Relaxed structures: Ti3VTe8

Sheets with different numbers of (0001) layers were taken from layered Ti3VTe8, stacked as in the bulk. Each sheet stands free in vacuum, and its atoms and in-plane lattice relaxed.

Ti3VTe8 (R-3m), spin-polarized, relaxed in rVV10:
{"group": "R-3m", "cell": {"a": 7.549, "c": 20.677}, "sites": [["Te", "6c", 0, 0, 0.2515], ["Te", "18h", 0.003, 0.5015, 0.2505], ["Ti", "9d", 0, 0.5, 0.5], ["V", "3b", 0, 0, 0.5]]}

A sheet of Ti3VTe8 (R-3m), 1 layer, spin-polarized, relaxed in r2SCAN+D3(BJ):
12
Lattice="7.4678 0 0 -3.7339 6.4673 0 0 0 16.5097" pbc="T T F"
Te 3.734 2.143 6.541
Te 0 2.156 6.525
Te -1.856 5.396 6.541
Te 1.856 5.396 6.541
Ti 0 0 8.255
V 3.734 0 8.255
Ti -1.867 3.234 8.255
Ti 1.867 3.234 8.255
Te 1.878 1.071 9.969
Te 5.59 1.071 9.969
Te 0 4.324 9.969
Te 3.734 4.312 9.985

A sheet of Ti3VTe8 (R-3m), 1 layer, spin-polarized, relaxed in rVV10:
12
Lattice="7.5276 0 0 -3.7638 6.5191 0 0 0 16.5097" pbc="T T F"
Te 0 2.173 6.493
Te 3.764 2.152 6.514
Te -1.864 5.443 6.514
Te 1.864 5.443 6.514
Ti 0 0 8.255
V 3.764 0 8.255
Ti -1.882 3.26 8.255
Ti 1.882 3.26 8.255
Te 1.9 1.076 9.996
Te 5.628 1.076 9.996
Te 3.764 4.346 10.017
Te 0 4.367 9.996

A sheet of Ti3VTe8 (R-3m), 2 layers, spin-polarized, relaxed in r2SCAN+D3(BJ):
24
Lattice="7.4723 0 0 -3.7362 6.4712 0 0 0 23.4007" pbc="T T F"
Te 3.736 2.143 6.549
Te 0 2.157 6.531
Te -1.856 5.4 6.549
Te 1.856 5.4 6.549
V 3.736 0 8.27
Ti -1.869 3.236 8.261
Ti 1.869 3.236 8.261
Ti -3.736 6.47 8.261
Te 1.877 1.073 9.969
Te 5.595 1.073 9.969
Te 0 4.324 9.969
Te 3.736 4.314 9.985
Te 3.736 0 13.416
Te 1.877 3.241 13.431
Te 5.595 3.241 13.431
Te 3.736 6.461 13.431
Ti 1.869 1.078 15.14
Ti 5.603 1.078 15.14
Ti 0 4.315 15.14
V 3.736 4.314 15.131
Te 0 2.157 16.87
Te 3.736 2.171 16.852
Te -1.88 5.386 16.852
Te 1.88 5.386 16.852

A sheet of Ti3VTe8 (R-3m), 2 layers, spin-polarized, relaxed in rVV10:
24
Lattice="7.5318 0 0 -3.7659 6.5228 0 0 0 23.4007" pbc="T T F"
Te 0 2.174 6.469
Te 3.766 2.15 6.494
Te -1.862 5.448 6.494
Te 1.862 5.448 6.494
V 3.766 0 8.247
Ti -1.884 3.262 8.233
Ti 1.884 3.262 8.233
Ti -3.766 6.522 8.233
Te 1.898 1.078 9.974
Te 5.634 1.078 9.974
Te 3.766 4.349 9.991
Te 0 4.366 9.974
Te 3.766 0 13.41
Te 1.898 3.27 13.427
Te 5.634 3.27 13.427
Te 3.766 6.505 13.427
Ti 1.884 1.087 15.167
Ti 5.648 1.087 15.167
Ti 0 4.35 15.167
V 3.766 4.349 15.154
Te 0 2.174 16.932
Te 3.766 2.198 16.907
Te -1.904 5.424 16.907
Te 1.904 5.424 16.907
